Magnetic moments of Na2MnGe3O9 (P63/m)

The starting structure is that of K2TiSi3O9 (P63/m), with Ti replaced by Mn, K replaced by Na, and Si replaced by Ge.

VASP relaxed the atoms and the lattice in PBE+U, with PBE PAW potentials (O, Na_pv, Mn_pv, Ge_d), a 520 eV cutoff, Gaussian smearing of 0.05 eV, U = 3.9 eV on Mn d and 4×4×2 k-points along the computed cell's own vectors. r2SCAN was run once at that geometry, with no U, from the same starting spins. The spins are collinear and spin–orbit coupling is left out, so no moment has an orbital part. An atom's moment is the part within a sphere round it, so the atoms' moments needn't add up to the cell's. In a test, such moments on V to Ni lay typically 0.2 to 0.4 μB from measured ordered moments. In a test, a search of spin orders like the one below ended with antiparallel spins for three in four known antiferromagnets, and with parallel ones for seven in eight ferromagnets.

Computing times, on virtual CPUs of a shared Intel Xeon server
Method | k-points | Work | Runs | Total CPU time
PBE+U (VASP) | 4×4×2 | 1 cell of 30 atoms, relaxed | 4 | 81 min
r2SCAN (VASP) | 4×4×2 | 1 cell of 30 atoms, fixed geometry | 1 | 49 min
A total includes any relaxation, mostly from another method's geometry, and further runs for band edges, spin states, other properties or references, whose cells and meshes can differ.

A machine-learned potential finds that the relaxed structure, once disturbed, distorts and gains about 21 meV per atom or more. The PBE+U formation energy is against the pure elements, each relaxed by the same method but with no U on Mn. It includes the fitted corrections of Wang et al. (2021) that the Materials Project uses: −0.687 eV for each O and −1.668 eV for each Mn. In a test on known compounds, such values lay typically 0.05 eV per atom from measured enthalpies, and over 0.18 in one case of ten. It doesn't show whether the crystal is stable against other compounds.

Net spin moment of the 30-atom cell: PBE+U gives 0.00 μB, r2SCAN gives 0.00 μB
Formation energy: PBE+U gives −2.025 eV/atom
Volume: PBE+U gives 13.44 Å³ per atom

In PBE+U the state given has antiparallel spins that cancel, and a gap at the computed k-points. Its spins started with sizes of 5 μB on Mn. The crystal was first relaxed from a start with parallel spins, and one other pattern of signs was then tried at that geometry. That lay 2 meV per atom of Mn below the first state, so it was relaxed in its turn and is the one given. The first had parallel spins, with a net moment of 6.00 μB for this cell. So small a difference leaves the true order open. The relaxation kept the symmetry of the atoms and their starting spins. Any distortions of under 0.02 Å were then averaged out.

The crystal is hexagonal (P63/m). Its 30-atom cell in extended XYZ format, in Å:
30
Lattice="6.7097 0 0 -3.3549 5.8108 0 0 0 10.3445" pbc="T T T"
O 1.589 0.15 9.266
O 0.664 1.451 4.094
O -2.43 4.51 4.094
O 5.785 1.301 9.266
O 2.69 4.36 9.266
O 1.766 5.661 4.094
O 1.766 5.661 1.078
O 2.69 4.36 6.251
O 5.785 1.301 6.251
O -2.43 4.51 1.078
O 0.664 1.451 1.078
O 1.589 0.15 6.251
O -1.639 3.394 7.758
O 2.951 0.278 2.586
O 2.12 3.116 2.586
O 1.235 2.694 7.758
O 0.404 5.533 7.758
O 4.994 2.417 2.586
Na 3.355 1.937 5.995
Na 0 3.874 0.823
Na 3.355 1.937 9.521
Na 0 3.874 4.349
Mn 0 0 5.172
Mn 0 0 0
Ge 4.718 0.66 2.586
Ge 1.787 4.416 7.758
Ge -0.424 2.055 7.758
Ge 3.779 3.756 2.586
Ge 1.567 1.395 2.586
Ge -1.363 5.151 7.758

Spin moments in μB, in the same order of atoms:
PBE+U: 0.03 −0.03 −0.03 0.03 0.03 −0.03 0.03 −0.03 −0.03 0.03 0.03 −0.03 0.00 0.00 0.00 0.00 0.00 0.00 0.00 0.00 0.00 0.00 3.09 −3.09 0.00 0.00 0.00 0.00 0.00 0.00
r2SCAN: 0.01 −0.01 −0.01 0.01 0.01 −0.01 0.01 −0.01 −0.01 0.01 0.01 −0.01 0.00 0.00 0.00 0.00 0.00 0.00 0.00 0.00 0.00 0.00 2.88 −2.88 0.00 0.00 0.00 0.00 0.00 0.00